Computed properties of Pb2InGa3O8 (R-3m)

This crystal was modelled from CaIn2O4 (Fd-3m) by replacing Ca by Pb, then replacing 75% of the In by Ga in an ordered pattern.

How was it computed?
VASP relaxed the cell in HSE06, with PBE PAW potentials (O, Ga_d, In_d, Pb_d), a 520 eV cutoff, Gaussian smearing of 0.02 eV, 25% exact exchange screened at 0.2 1/Å, and energies, forces and stresses corrected to twice the k-points along each axis by r2SCAN's change. A copy was also relaxed with r2SCAN (VASP) and the machine-learned potential MACE-MPA-0+D3(BJ).

Computing times, on virtual CPUs of a shared AMD EPYC server
Method | k-points | One run
HSE06 (VASP) | 3×3×3 | 27 min on 16 CPUs
r2SCAN (VASP) | 5×5×5 | 4.6 min on 4 CPUs
SCAN (VASP) | 5×5×5 | 16 min on 1 CPU
MVS (VASP) | 5×5×5 | 5.4 min on 2 CPUs
MACE-MPA-0+D3(BJ) | n/a | under 1 s on 1 CPU
One run is the wall time to compute the 14-atom cell from scratch, at fixed geometry with those k-points, plus any analysis of its bands, orbitals and charges, which differs between methods. Semilocal runs correct the energies, forces and stresses of HSE06 (VASP) for a coarse k-mesh, and a single run's time leaves them out.

Spin-orbit coupling is left out of the properties listed below, though the crystal holds Pb. The HSE06 k-mesh is coarse, which can put its gap about 0.05 eV off.

Where are the atoms?
data_Pb2InGa3O8
_symmetry_space_group_name_H-M 'R-3m'
_symmetry_Int_Tables_number 166
_cell_length_a 6.163
_cell_length_b 6.163
_cell_length_c 16.811
_cell_angle_alpha 90
_cell_angle_beta 90
_cell_angle_gamma 120
loop_
_atom_site_label
_atom_site_fract_x
_atom_site_fract_y
_atom_site_fract_z
O1 0.1878 0.3755 0.0711
O2 0 0 0.281
Pb1 0 0 0.1315
Ga1 0 0.5 0
In1 0 0 0.5

What does the calculation predict?
Property | HSE06 | r2SCAN | MACE-MPA-0+D3(BJ)
Band gap (eV) | 2.70 | 2.01 | n/a
Formation energy (eV/atom) | −1.539 | −1.705 | −1.697
Volume per atom (Å³) | 13.17 | 13.21 | 13.40
Bulk modulus (GPa) | n/a | n/a | 109

In HSE06 the gap is indirect.

What is known of its stability?
At 0 K, MACE-MPA-0+D3(BJ) finds no imaginary vibration at the zone centre. Its HSE06 energy of mixing from PbIn2O4 and PbGa2O4 in the Fd-3m structure is −19 meV/atom.